Relaxed structures: Y2ScGaN4

Films of Y2ScGaN4 with (11-20) faces were cut to different thicknesses. Each has the bulk's composition, and bare surfaces. The in-plane lattice was held at the bulk's, and all atoms relaxed.

The (11-20) surface of Y2ScGaN4 (R3m), 4.9 Å film, relaxed in PBEsol:
24
Lattice="10.6481 -0.0002 0 -1.015 5.6031 0 0 0 16.2875" pbc="T T F"
Y 5.012 0.681 6.23
N 3.452 2.117 6.24
Y 7.275 4.409 6.485
N 9.438 1.021 6.58
Ga 2.064 1.051 6.584
N 6.239 2.435 6.598
N 0.458 4.895 6.642
Sc -0.39 2.887 6.675
Sc 10.596 0.161 8.144
Y 7.707 1.603 8.144
N 1.004 2.261 8.144
Y 4.559 3.229 8.144
N 8.816 3.699 8.144
Ga 1.625 4.29 8.144
N 6.061 5.047 8.144
N 3.317 5.149 8.144
Sc -0.39 2.887 9.613
N 0.458 4.895 9.646
N 9.438 1.021 9.707
Ga 2.064 1.051 9.703
N 6.239 2.435 9.689
Y 7.275 4.409 9.802
N 3.452 2.117 10.047
Y 5.012 0.681 10.058
